Zn2Sc2AlGaO8 (Pm)

Zn2Sc2AlGaO8 was built from MgScGaO4 (R3m; itself made from InGaZnO4 by substitution) by replacing 50% of the Ga by Al in an ordered pattern, then replacing Mg by Zn.

Method
VASP relaxed the cell in PBEsol, with PBE PAW potentials (O, Al, Sc_sv, Zn, Ga_d), a 520 eV cutoff, Gaussian smearing of 0.02 eV. That geometry also served for r2SCAN (VASP). A copy was also relaxed with the machine-learned potential MACE-MPA-0.

Computing times, on virtual CPUs of a shared server
Method | k-points | One run
PBEsol (VASP) | 8×5×3 | 3.7 min on 2 CPUs
r2SCAN (VASP) | 8×5×3 | 5.4 min on 6 CPUs
MACE-MPA-0 | n/a | under 1 s on 1 CPU
One run is the wall time to compute the 14-atom cell from scratch, at fixed geometry with those k-points, plus any analysis of its bands, orbitals and charges, which differs between methods.

Structure
The crystal is monoclinic (Pm). Its primitive cell in fractional coordinates:
a, b, c = 3.245, 5.622, 8.667 Å; α, β, γ = 102.5°, 90°, 90°
O 0 0.7033 0.1069
O 0.5 0.2015 0.1066
O 0 0.2907 0.867
O 0.5 0.7886 0.8703
O 0 0.891 0.6454
O 0.5 0.3718 0.6452
O 0 0.141 0.4181
O 0.5 0.6354 0.4101
Zn 0 0.7828 0.3372
Zn 0.5 0.2756 0.3374
Sc 0 0.9959 0.9851
Sc 0.5 0.4948 0.9864
Al 0 0.2156 0.6437
Ga 0.5 0.7122 0.6406

Sc has 6 O at 2.11 to 2.14 Å; Al has 5 O at 1.83 to 1.91 Å; Zn has 4 O at 1.95 to 1.99 Å.

Properties
Property | Method and value
Band gap (eV) | PBEsol gives 2.74, r2SCAN gives 3.34
Formation energy (eV/atom) | PBEsol gives −2.630, MACE-MPA-0 gives −2.678
Volume per atom (Å³) | PBEsol gives 11.03, MACE-MPA-0 gives 11.42
Bulk modulus (GPa) | MACE-MPA-0 gives 163
Harmonic-mean electron mass (m_e) | PBEsol gives 0.365

In PBEsol the gap is direct; the valence edge is mainly O p and Zn d.

Stability
At 0 K, MACE-MPA-0 finds no imaginary vibration in a supercell of 28 atoms.